Relaxed structures: InSn3

Films of InSn3 with (100) faces were cut to different thicknesses. Each has the bulk's composition, and bare surfaces. The in-plane lattice was held at the bulk's, and all atoms relaxed.

InSn3 (I4/mmm), relaxed in PBEsol (our DFT code):
{"group": "I4/mmm", "cell": {"a": 4.823, "c": 9.058}, "sites": [["In", "2a", 0, 0, 0], ["Sn", "2b", 0, 0, 0.5], ["Sn", "4d", 0, 0.5, 0.25]]}

InSn3 (I4/mmm), relaxed in r2SCAN (GPAW) (doubtful: it relaxed to a cell whose proportions differ from the given one's by over 8%):
{"group": "I4/mmm", "cell": {"a": 5.067, "c": 8.326}, "sites": [["In", "2a", 0, 0, 0], ["Sn", "2b", 0, 0, 0.5], ["Sn", "4d", 0, 0.5, 0.25]]}

The (100) surface of InSn3 (I4/mmm), 4.7 Å film, relaxed in PBEsol (our DFT code):
8
Lattice="9.067 0 0 0 4.8219 0 0 0 15.333" pbc="T T F"
In 4.534 2.411 6.275
Sn 0 2.411 6.501
Sn 2.293 0 6.552
Sn 6.774 0 6.552
Sn 4.534 0 8.832
Sn 2.241 2.411 8.781
Sn 6.826 2.411 8.781
In 0 0 9.058

The (100) surface of InSn3 (I4/mmm), 4.7 Å film, relaxed in r2SCAN (GPAW):
8
Lattice="8.326 0 0 0 5.0668 0 0 0 15.333" pbc="T T F"
In 4.163 2.533 6.226
Sn 0 2.533 6.408
Sn 2.135 0 6.538
Sn 6.191 0 6.538
Sn 2.028 2.533 8.795
Sn 6.297 2.533 8.795
Sn 4.163 0 8.925
In 0 0 9.107

The (100) surface of InSn3 (I4/mmm), 7.0 Å film, relaxed in PBEsol (our DFT code):
12
Lattice="9.067 0 0 0 4.8219 0 0 0 17.666" pbc="T T F"
In 4.534 2.411 6.401
Sn 2.225 0 6.537
Sn 6.842 0 6.537
Sn 0 2.411 6.494
In 0 0 8.833
Sn 4.534 0 8.833
Sn 2.222 2.411 8.833
Sn 6.845 2.411 8.833
Sn 2.225 0 11.129
Sn 6.842 0 11.129
Sn 0 2.411 11.172
In 4.534 2.411 11.265

The (100) surface of InSn3 (I4/mmm), 7.0 Å film, relaxed in r2SCAN (GPAW):
12
Lattice="8.326 0 0 0 5.0668 0 0 0 17.666" pbc="T T F"
In 4.163 2.533 6.254
Sn 0 2.533 6.418
Sn 1.974 0 6.476
Sn 6.352 0 6.476
In 0 0 8.833
Sn 4.163 0 8.833
Sn 2.068 2.533 8.833
Sn 6.258 2.533 8.833
Sn 1.974 0 11.19
Sn 6.352 0 11.19
Sn 0 2.533 11.248
In 4.163 2.533 11.412

The (100) surface of InSn3 (I4/mmm), 9.3 Å film, relaxed in PBEsol (our DFT code):
16
Lattice="9.067 0 0 0 4.8219 0 0 0 19.9989" pbc="T T F"
In 4.534 2.411 6.251
Sn 2.307 0 6.549
Sn 6.76 0 6.549
Sn 0 2.411 6.515
Sn 2.284 2.411 8.741
Sn 6.783 2.411 8.741
In 0 0 8.839
Sn 4.534 0 8.828
Sn 0 2.411 11.171
In 4.534 2.411 11.16
Sn 2.249 0 11.257
Sn 6.818 0 11.257
Sn 2.227 2.411 13.45
Sn 6.84 2.411 13.45
Sn 4.534 0 13.484
In 0 0 13.747

The (100) surface of InSn3 (I4/mmm), 9.3 Å film, relaxed in r2SCAN (GPAW):
16
Lattice="8.326 0 0 0 5.0668 0 0 0 19.9989" pbc="T T F"
In 4.163 2.533 6.016
Sn 0 2.533 6.251
Sn 2.123 0 6.371
Sn 6.203 0 6.371
Sn 2.088 2.533 8.545
Sn 6.238 2.533 8.545
Sn 4.163 0 8.749
In 0 0 8.86
In 4.163 2.533 11.138
Sn 0 2.533 11.25
Sn 2.075 0 11.454
Sn 6.251 0 11.454
Sn 2.04 2.533 13.628
Sn 6.286 2.533 13.628
Sn 4.163 0 13.748
In 0 0 13.983
